Relaxed structures: BaSnO2

In BaSnO2, every Ba atom was replaced by Ca or Pb. Each began in the structure of BaSnO2, and the atoms and the lattice relaxed within its symmetry.

BaSnO2 (Pmmn), relaxed in r2SCAN+rVV10 (VASP) (doubtful: two programs disagree under rev-vdW-DF2):
{"group": "Pmmn", "origin": 2, "cell": {"a": 3.93, "b": 6.402, "c": 7.525}, "sites": [["Ba", "2a", 0.25, 0.25, 0.8782], ["O", "4e", 0.25, 0.0212, 0.1866], ["Sn", "2a", 0.25, 0.25, 0.3631]]}

BaSnO2 (Pmmn), relaxed in rev-vdW-DF2 (VASP) (doubtful: two programs disagree under rev-vdW-DF2):
{"group": "Pmmn", "origin": 2, "cell": {"a": 3.951, "b": 6.419, "c": 7.566}, "sites": [["Ba", "2a", 0.25, 0.25, 0.8797], ["O", "4e", 0.25, 0.0194, 0.1852], ["Sn", "2a", 0.25, 0.25, 0.3625]]}

CaSnO2 (Pmmn), unstable to distortion according to a learned potential, relaxed in rev-vdW-DF2 (VASP):
{"group": "Pmmn", "origin": 2, "cell": {"a": 3.475, "b": 5.861, "c": 7.279}, "sites": [["Ca", "2a", 0.25, 0.25, 0.9014], ["O", "4e", 0.25, 0.0054, 0.1718], ["Sn", "2a", 0.25, 0.25, 0.3625]]}

PbSnO2 (Pmmn), relaxed in r2SCAN+rVV10 (VASP):
{"group": "Pmmn", "origin": 2, "cell": {"a": 3.736, "b": 6.203, "c": 7.174}, "sites": [["O", "4e", 0.25, 0.0212, 0.1742], ["Pb", "2a", 0.25, 0.25, 0.8852], ["Sn", "2a", 0.25, 0.25, 0.3679]]}

PbSnO2 (Pmmn), relaxed in rev-vdW-DF2 (VASP):
{"group": "Pmmn", "origin": 2, "cell": {"a": 3.771, "b": 6.234, "c": 7.235}, "sites": [["O", "4e", 0.25, 0.0194, 0.1756], ["Pb", "2a", 0.25, 0.25, 0.8869], ["Sn", "2a", 0.25, 0.25, 0.3691]]}

PbSnO2 (Pmmn), held on the lattice of BaSnO2, relaxed in r2SCAN+rVV10 (VASP) (doubtful: two programs disagree under rev-vdW-DF2):
{"group": "Pmmn", "origin": 2, "cell": {"a": 3.93, "b": 6.401, "c": 7.525}, "sites": [["O", "4e", 0.25, 0.0282, 0.154], ["Pb", "2a", 0.25, 0.25, 0.8894], ["Sn", "2a", 0.25, 0.25, 0.3395]]}

PbSnO2 (Pmmn), held on the lattice of BaSnO2, relaxed in rev-vdW-DF2 (VASP) (doubtful: two programs disagree under rev-vdW-DF2):
{"group": "Pmmn", "origin": 2, "cell": {"a": 3.951, "b": 6.419, "c": 7.566}, "sites": [["O", "4e", 0.25, 0.0257, 0.1568], ["Pb", "2a", 0.25, 0.25, 0.8908], ["Sn", "2a", 0.25, 0.25, 0.3423]]}
